Magnetic moments of NaMnZrF7 (Cmcm)

The starting structure is that of TlCdHfF7 (Cmcm), with Cd replaced by Mn, Tl replaced by Na, and Hf replaced by Zr.

Method
VASP relaxed the atoms and the lattice in PBE+U, with PBE PAW potentials (F, Na_pv, Mn_pv, Zr_sv), a 520 eV cutoff, Gaussian smearing of 0.05 eV, U = 3.9 eV on Mn d and 4×4×3 k-points along the computed cell's own vectors. r2SCAN was run once at that geometry, with no U, from the same starting spins. The spins are collinear and spin–orbit coupling is left out, so no moment has an orbital part. An atom's moment is the part within a sphere round it, so the atoms' moments needn't add up to the cell's. In a test, such moments on V to Ni lay typically 0.2 to 0.4 μB from measured ordered moments. In a test, a search of spin orders like the one below ended with antiparallel spins for three in four known antiferromagnets, and with parallel ones for seven in eight ferromagnets.

Computing times, on virtual CPUs of a shared server
Method | k-points | Work | Runs | Total CPU time
PBE+U (VASP) | 4×4×3 | 1 cell of 20 atoms, relaxed | 3 | 60 min
r2SCAN (VASP) | 4×4×3 | 1 cell of 20 atoms, fixed geometry | 1 | 61 min
A total includes any relaxation, mostly from another method's geometry, and further runs for band edges, spin states, other properties or references, whose cells and meshes can differ.

A machine-learned potential finds that the relaxed structure, once disturbed, distorts and gains about 29 meV per atom or more. The PBE+U formation energy is against the pure elements, each relaxed by the same method but with no U on Mn. It includes the fitted corrections of Wang et al. (2021) that the Materials Project uses: −0.462 eV for each F and −1.668 eV for each Mn. In a test on known compounds, such values lay typically 0.05 eV per atom from measured enthalpies, and over 0.18 in one case of ten. It doesn't show whether the crystal is stable against other compounds.

Results
Property | Method and value
Net spin moment of the 20-atom cell | PBE+U gives 10.00 μB, r2SCAN gives 10.00 μB
Formation energy | PBE+U gives −3.540 eV/atom
Volume | PBE+U gives 14.99 Å³ per atom

In PBE+U the state given has parallel spins, and a gap at the computed k-points. Its spins started with sizes of 5 μB on Mn. The crystal was first relaxed from a start with parallel spins, and one other pattern of signs was then tried at that geometry. The first state is the one given. The other had antiparallel spins that cancel, and lay within 1 meV per atom of Mn of it, above or below. So small a difference leaves the true order open. The relaxation kept the symmetry of the atoms and their starting spins. Any distortions of under 0.02 Å were then averaged out.

Structure
The crystal is orthorhombic, Cmcm (No. 63), with a = 6.781 Å, b = 10.713 Å, c = 8.252 Å. These and the sites are of the conventional cell, and the computed one has 20 atoms.

Element | Site | Position | Spin moment in PBE+U (μB) | Spin moment in r2SCAN (μB)
F | 8g | 0.1995, 0.1410, 1/4 | 0.01 | 0.02
F | 4c | 0, 0.5060, 1/4 | 0.02 | 0.02
F | 8f | 0, 0.7096, 0.0049 | 0.02 | 0.02
F | 8g | 0.3201, 0.3578, 1/4 | 0.01 | 0.02
Na | 4a | 0, 0, 0 | 0.00 | 0.00
Mn | 4c | 0, 0.3076, 1/4 | 4.69 | 4.64
Zr | 4c | 0, 0.6964, 1/4 | 0.02 | 0.03